Relaxed structures: Pt2Si

In Pt2Si, one Pt atom in 18 (11-fold site) was replaced by Sc or Rh. All runs used one cell of 27 atoms, in which the atoms and the lattice relaxed.

Pt2Si (P31m), relaxed in HISS:
{"group": "P31m", "cell": {"a": 6.425, "c": 3.587}, "sites": [["Pt", "3c", 0, 0.3844, 0.0002], ["Pt", "3c", 0, 0.7257, 0.5001], ["Si", "1a", 0, 0, 0.0001], ["Si", "2b", "1/3", "2/3", 0.4994]]}

Sc substituting for Pt (11-fold site) in Pt2Si (P31m), 1 in 18, relaxed in PBEsol:
27
Lattice="-3.2551 5.5174 3.6261 -3.2551 -5.5174 3.6261 6.5353 0 3.6483" pbc="T T T"
Sc 2.739 0 3.577
Pt -1.285 -2.111 3.673
Si -0.076 0 3.658
Si 6.441 0 3.658
Pt -1.285 2.111 3.673
Si 0.041 -3.618 5.146
Si 0.041 3.618 5.146
Si -3.285 -1.858 5.442
Pt 0.927 -1.424 5.408
Pt 0.927 1.424 5.408
Si -3.285 1.858 5.442
Pt -2.399 -4.054 5.48
Pt 4.659 0 5.508
Pt -2.399 4.054 5.48
Pt -1.807 0 5.582
Si 3.244 -1.9 5.715
Si 3.244 1.9 5.715
Pt -0.993 -2.391 7.25
Pt -0.993 2.391 7.25
Pt 1.923 -3.459 7.253
Pt -4.036 0 7.281
Si 0.051 0 7.251
Pt 2.536 0 7.334
Pt 1.923 3.459 7.253
Pt -1.779 0 8.899
Pt 0.911 -1.474 9.112
Pt 0.911 1.474 9.112

Sc substituting for Pt (11-fold site) in Pt2Si (P31m), 1 in 18, relaxed in r2SCAN:
27
Lattice="-3.274 5.4953 3.6761 -3.274 -5.4953 3.6761 6.5762 0 3.7013" pbc="T T T"
Sc 2.756 0 3.643
Pt -1.281 -2.111 3.719
Si -0.086 0 3.712
Si 6.498 0 3.723
Pt -1.281 2.111 3.719
Si 0.016 -3.611 5.232
Si 0.016 3.611 5.232
Si -3.325 -1.842 5.467
Pt 0.912 -1.426 5.48
Pt 0.912 1.426 5.48
Si -3.325 1.842 5.467
Pt -2.419 -4.032 5.57
Pt 4.67 0 5.586
Pt -2.419 4.032 5.57
Pt -1.831 0 5.655
Si 3.25 -1.89 5.796
Si 3.25 1.89 5.796
Si 0.027 0 7.348
Pt 2.004 -3.429 7.366
Pt -0.926 -2.448 7.362
Pt -4.056 0 7.386
Pt 2.525 0 7.425
Pt -0.926 2.448 7.362
Pt 2.004 3.429 7.366
Pt -1.806 0 9.033
Pt 0.913 -1.462 9.242
Pt 0.913 1.462 9.242

Sc substituting for Pt (11-fold site) in Pt2Si (P31m), 1 in 18, relaxed in HSE06:
27
Lattice="-3.2576 5.508 3.6479 -3.2576 -5.508 3.6479 6.5365 0 3.6669" pbc="T T T"
Sc 2.735 0 3.602
Pt -1.282 -2.114 3.687
Si -0.089 0 3.681
Si 6.447 0 3.682
Pt -1.282 2.114 3.687
Si 0.041 -3.614 5.177
Si 0.041 3.614 5.177
Pt 0.917 -1.427 5.44
Pt 0.917 1.427 5.44
Pt -2.393 -4.05 5.518
Si -3.293 -1.857 5.472
Pt 4.654 0 5.537
Si -3.293 1.857 5.472
Pt -2.393 4.05 5.518
Pt -1.816 0 5.596
Si 3.242 -1.899 5.737
Si 3.242 1.899 5.737
Pt 1.956 -3.437 7.302
Pt -1.014 -2.368 7.295
Pt -4.031 0 7.318
Si 0.045 0 7.29
Pt -1.014 2.368 7.295
Pt 1.956 3.437 7.302
Pt 2.528 0 7.369
Pt -1.786 0 8.967
Pt 0.907 -1.471 9.162
Pt 0.907 1.471 9.162

Sc substituting for Pt (11-fold site) in Pt2Si (P31m), 1 in 18, relaxed in HISS:
27
Lattice="-3.2412 5.4886 3.6404 -3.2412 -5.4886 3.6404 6.4993 0 3.6554" pbc="T T T"
Sc 2.717 0 3.593
Pt -1.279 -2.109 3.678
Si -0.092 0 3.673
Si 6.41 0 3.672
Pt -1.279 2.109 3.678
Si 0.042 -3.602 5.168
Si 0.042 3.602 5.168
Pt 0.908 -1.421 5.427
Pt 0.908 1.421 5.427
Pt -2.381 -4.039 5.506
Si -3.275 -1.853 5.463
Pt 4.632 0 5.521
Si -3.275 1.853 5.463
Pt -2.381 4.039 5.506
Pt -1.807 0 5.577
Si 3.225 -1.894 5.715
Si 3.225 1.894 5.715
Pt 1.945 -3.417 7.285
Pt -1.029 -2.344 7.279
Pt -4.006 0 7.301
Si 0.044 0 7.271
Pt 2.515 0 7.347
Pt -1.029 2.344 7.279
Pt 1.945 3.417 7.285
Pt -1.776 0 8.955
Pt 0.897 -1.463 9.139
Pt 0.897 1.463 9.139

Rh substituting for Pt (11-fold site) in Pt2Si (P31m), 1 in 18, relaxed in PBEsol:
27
Lattice="-3.3375 5.4152 3.5772 -3.3375 -5.4152 3.5772 6.6745 0 3.5768" pbc="T T T"
Pt -1.135 -2.173 3.587
Si 0.044 0 3.591
Rh 2.565 0 3.595
Si 6.662 0 3.571
Pt -1.135 2.173 3.587
Si -3.405 -1.777 5.333
Si 3.271 -1.746 5.294
Pt -1.857 0 5.339
Si 3.271 1.746 5.294
Si -3.405 1.777 5.333
Pt -2.443 -3.934 5.355
Si -0.067 -3.663 5.445
Pt 0.895 -1.498 5.388
Pt 4.834 0 5.421
Pt 0.895 1.498 5.388
Si -0.067 3.663 5.445
Pt -2.443 3.934 5.355
Pt -1.208 -2.141 7.146
Pt -4.101 0 7.136
Si -0.027 0 7.15
Pt -1.208 2.141 7.146
Pt 2.132 -3.304 7.161
Pt 2.561 0 7.158
Pt 2.132 3.304 7.161
Pt 0.879 -1.51 8.941
Pt -1.852 0 8.918
Pt 0.879 1.51 8.941

Rh substituting for Pt (11-fold site) in Pt2Si (P31m), 1 in 18, relaxed in r2SCAN:
27
Lattice="-3.4241 5.287 3.6459 -3.4241 -5.287 3.6459 6.8464 0 3.6443" pbc="T T T"
Pt -1.091 -2.171 3.649
Si 0.033 0 3.649
Rh 2.614 0 3.649
Si 6.806 0 3.64
Pt -1.091 2.171 3.649
Si 3.298 -1.676 5.432
Si 3.298 1.676 5.432
Pt -2.528 -3.825 5.454
Si -0.12 -3.61 5.515
Si -3.546 -1.7 5.452
Pt 0.889 -1.465 5.485
Pt -1.921 0 5.465
Pt 4.932 0 5.494
Pt 0.889 1.465 5.485
Si -3.546 1.7 5.452
Si -0.12 3.61 5.515
Pt -2.528 3.825 5.454
Pt 2.29 -3.139 7.288
Pt -1.125 -2.189 7.293
Pt -4.217 0 7.286
Si -0.052 0 7.29
Pt 2.623 0 7.293
Pt -1.125 2.189 7.293
Pt 2.29 3.139 7.288
Pt 0.889 -1.474 9.114
Pt -1.911 0 9.089
Pt 0.889 1.474 9.114

Rh substituting for Pt (11-fold site) in Pt2Si (P31m), 1 in 18, relaxed in HSE06:
27
Lattice="-3.3443 5.3897 3.6016 -3.3443 -5.3897 3.6016 6.6869 0 3.6001" pbc="T T T"
Pt -1.121 -2.179 3.608
Si 0.045 0 3.612
Rh 2.575 0 3.619
Si 6.672 0 3.598
Pt -1.121 2.179 3.608
Si 3.266 -1.734 5.316
Si 3.266 1.734 5.316
Pt -2.45 -3.916 5.391
Si -3.422 -1.766 5.374
Pt 0.89 -1.488 5.423
Pt -1.866 0 5.371
Pt 0.89 1.488 5.423
Si -3.422 1.766 5.374
Pt -2.45 3.916 5.391
Si -0.076 -3.649 5.49
Pt 4.833 0 5.455
Si -0.076 3.649 5.49
Pt 2.153 -3.268 7.211
Pt -1.198 -2.141 7.195
Pt -4.103 0 7.182
Si -0.03 0 7.198
Pt 2.57 0 7.209
Pt -1.198 2.141 7.195
Pt 2.153 3.268 7.211
Pt 0.872 -1.5 9.003
Pt -1.862 0 8.984
Pt 0.872 1.5 9.003

Rh substituting for Pt (11-fold site) in Pt2Si (P31m), 1 in 18, relaxed in HISS:
27
Lattice="-3.3082 5.394 3.5926 -3.3082 -5.394 3.5926 6.6147 0 3.5911" pbc="T T T"
Pt -1.13 -2.173 3.601
Si 0.047 0 3.605
Rh 2.555 0 3.611
Si 6.602 0 3.59
Pt -1.13 2.173 3.601
Si 3.243 -1.741 5.295
Si 3.243 1.741 5.295
Pt -2.423 -3.925 5.38
Si -3.375 -1.774 5.36
Pt 0.884 -1.485 5.408
Pt -1.839 0 5.358
Pt 4.789 0 5.442
Pt 0.884 1.485 5.408
Si -3.375 1.774 5.36
Pt -2.423 3.925 5.38
Si -0.065 -3.645 5.476
Si -0.065 3.645 5.476
Pt 2.11 -3.279 7.195
Pt -1.203 -2.134 7.175
Pt -4.056 0 7.165
Si -0.025 0 7.179
Pt 2.545 0 7.193
Pt -1.203 2.134 7.175
Pt 2.11 3.279 7.195
Pt 0.863 -1.497 8.981
Pt -1.834 0 8.962
Pt 0.863 1.497 8.981
